Crystal record: Sr2NiGe2Si (Fddd)

The starting structure is that of Ba2AgSi3 (Fddd), with Ag replaced by Ni, Ba replaced by Sr, and the Si on one of its sites replaced by Ge.

VASP relaxed the atoms and the lattice in PBE, with PBE PAW potentials (Si, Ni_pv, Ge_d, Sr_sv), a 520 eV cutoff, Gaussian smearing of 0.1 eV and 4×4×4 k-points along the computed cell's own vectors. The spins are collinear and spin–orbit coupling is left out, so no moment has an orbital part. An atom's moment is the part within a sphere round it, so the atoms' moments needn't add up to the cell's.

Computing times, on virtual CPUs of a shared Intel Xeon server
Method | k-points | Work | Runs | Total CPU time
PBE (VASP) | 4×4×4 | 1 cell of 24 atoms, relaxed | 4 | 6.9 h
A total includes any relaxation, mostly from another method's geometry, and further runs for band edges, spin states, other properties or references, whose cells and meshes can differ.

The PBE formation energy is against the pure elements, each relaxed by the same method, and has no fitted corrections. In a test on known compounds, such values lay typically 0.05 eV per atom from measured enthalpies, and over 0.18 in one case of ten. It doesn't show whether the crystal is stable against other compounds.

Property | Method and value
Net spin moment of the 24-atom cell | PBE gives 0.00 μB
Formation energy | PBE gives −0.546 eV/atom
Volume | PBE gives 23.45 Å³ per atom

In PBE the state given has no atom with a moment of 0.1 μB or more, and no gap or one of under 0.1 eV. Its spins started with sizes of 1.5 μB on Ni. The crystal was first relaxed from a start with parallel spins, and two other patterns of signs were then tried at that geometry. Both ended with much the same moments as the first. An order that wasn't tried may lie lower. The relaxation kept the symmetry of the atoms and their starting spins. Any distortions of under 0.02 Å were then averaged out.

The crystal is orthorhombic, Fddd (No. 70, origin choice 1), with a = 8.321 Å, b = 14.423 Å, c = 18.762 Å. These and the sites are of the conventional cell, and the computed one has 24 atoms.

Element | Site | Position | Spin moment in PBE (μB)
Si | 16f | 0, 0.3247, 0 | 0.00
Ni | 16f | 0, 0.1700, 0 | 0.00
Ge | 32h | 0.0067, 0.1606, 0.2512 | 0.00
Sr | 16g | 0, 0, 0.1242 | 0.00
Sr | 16g | 0, 0, 0.3773 | 0.00